Relaxed structures: Ga5PAs4

In Ga5PAs4, one Ga atom in 15 (next to 3 As and 1 P) was replaced by Be or Sn. All runs used one cell of 30 atoms, in which the atoms and the lattice relaxed.

Ga5PAs4 (I-4), relaxed in PBE (VASP):
{"group": "I-4", "cell": {"a": 9.005, "c": 5.698}, "sites": [["As", "8g", 0.1002, 0.2019, 0.7499], ["Ga", "2a", 0, 0, 0], ["Ga", "8g", 0.0975, 0.6952, 0.4916], ["P", "2c", 0, 0.5, 0.25]]}

Be substituting for Ga (next to 3 As and 1 P) in Ga5PAs4 (I-4), 1 in 15, relaxed in PBE (VASP):
30
Lattice="-0.0002 8.9649 -0.004 8.9677 -0.0002 0.0005 -4.4843 -4.4786 -8.4383" pbc="T T T"
Be 0.862 -2.749 -8.379
Ga -0.857 2.79 -8.376
As 1.75 -1.037 -7.131
P 0.056 4.608 -7.125
As -3.585 -2.669 -7.036
As -1.792 0.916 -7.038
As 3.569 2.666 -7.038
Ga 0.047 -0.018 -5.659
Ga 1.71 3.636 -5.704
Ga -1.714 5.359 -5.71
Ga 3.573 -1.74 -5.61
Ga 5.357 1.754 -5.581
As -0.906 -1.789 -4.216
P 4.472 -0.001 -4.224
As 0.902 1.815 -4.223
As 6.308 3.597 -4.229
As 2.685 5.373 -4.217
Ga 6.238 -0.832 -2.826
Ga 2.754 0.921 -2.831
Ga 4.479 4.443 -2.78
Ga 0.87 6.231 -2.772
Ga -0.895 2.689 -2.74
P 0.011 4.467 -1.408
As 5.386 6.292 -1.406
As 1.798 8.083 -1.412
As 7.023 0.965 -1.307
As 3.718 2.614 -1.305
Ga 1.802 3.592 -0.074
Ga 8.913 0.017 -0.027
Ga 7.2 5.297 -0.022

Sn substituting for Ga (next to 3 As and 1 P) in Ga5PAs4 (I-4), 1 in 15, relaxed in PBE (VASP):
30
Lattice="0.0082 9.095 -0.0046 9.0844 0.0082 0.0048 -4.5508 -4.5473 -8.6325" pbc="T T T"
Sn 0.881 -2.753 -8.59
Ga -0.9 2.732 -8.597
Ga -4.499 4.536 -8.613
As -3.634 -2.711 -7.19
As -1.85 0.901 -7.195
As 3.643 2.728 -7.193
As 1.884 -0.784 -7.112
P -0.046 4.445 -7.121
Ga 1.801 3.644 -5.78
Ga -1.799 5.428 -5.777
Ga 3.683 -1.772 -5.677
Ga -0.043 0.019 -5.727
Ga 5.424 1.78 -5.705
As -0.906 -1.851 -4.319
P 4.551 0.011 -4.311
As 0.909 1.836 -4.315
As 6.366 3.632 -4.309
As 2.7 5.476 -4.326
Ga 6.309 -0.91 -2.948
Ga 2.75 0.849 -2.947
Ga -0.865 2.81 -2.851
Ga 4.545 4.587 -2.908
Ga 0.89 6.326 -2.826
As 7.366 0.867 -1.52
As 3.519 2.767 -1.53
P -0.005 4.561 -1.44
As 5.457 6.39 -1.444
As 1.852 8.173 -1.438
Ga 7.331 5.488 -0.069
Ga 1.731 3.677 -0.028
